Orthorhombic Hf2BC3 from first principles

This crystal was built from HfB2 (P6/mmm) by replacing 75% of the B by C in an ordered pattern.

We optimised the atoms and lattice with plane-wave r2SCAN in VASP, keeping the symmetry. We then ran RPA@r2SCAN (VASP) on the result. For comparison we relaxed it with the machine-learned potential MACE-MPA-0.

Computing times, on virtual CPUs of a shared Intel Xeon server
Method | k-points | One run
r2SCAN (VASP) | 18×18×18 | 2.9 min on 8 CPUs
mBEEF (VASP) | 18×18×18 | 4.2 min on 6 CPUs
RPA@r2SCAN (VASP) | n/a | 37 min on 16 CPUs
MACE-MPA-0 | n/a | under 1 s on 1 CPU
One run is the wall time to compute the 6-atom cell from scratch, at fixed geometry with those k-points, plus any analysis of its bands, orbitals and charges, which differs between methods. The RPA's time for a cell covers about twenty starts of its program, on the primitive cell and several k-meshes, which count as one run.

The cell's proportions changed by 23% as it relaxed. The formation energy's elemental references include diamond-cubic C. The RPA's numerical error is about 5 meV per atom in a crystal with a clear gap and 15 in one without, or at times three times that, so it doesn't resolve smaller differences. The density of states is a broadened average over interpolated bands, and can be 20% or more from the value at the Fermi level itself. The k-mesh alone changes the proportions of a cell here by 45.0%, so axial ratios and single lattice constants are uncertain by about that much.

The crystal is orthorhombic (Imm2). Its primitive cell in POSCAR format:
Hf2BC3
1.0
2.7955 0 0
-1.3978 3.0202 3.3642
-1.3978 -3.0202 3.3642
C B Hf
3 1 2
Direct
0.25 0.6206 0.8794
0.75 0.0123 0.4877
0.75 0.4875 0.0125
0.25 0.8889 0.6111
0.0317 0.027 0.0364
0.4683 0.4636 0.473

Property | Method and value
Formation energy (eV/atom) | r2SCAN gives −0.176, RPA@r2SCAN gives −0.086, MACE-MPA-0 gives −0.167
Volume per atom (Å³) | r2SCAN gives 9.47, MACE-MPA-0 gives 9.16
Bulk modulus (GPa) | MACE-MPA-0 gives 252
Density of states within 0.4 eV of E_F (states/eV per atom) | r2SCAN gives 0.28

It has no band gap in r2SCAN, and the states at the Fermi level are mainly Hf d.

At 0 K, MACE-MPA-0 finds no imaginary vibration in a supercell of 48 atoms.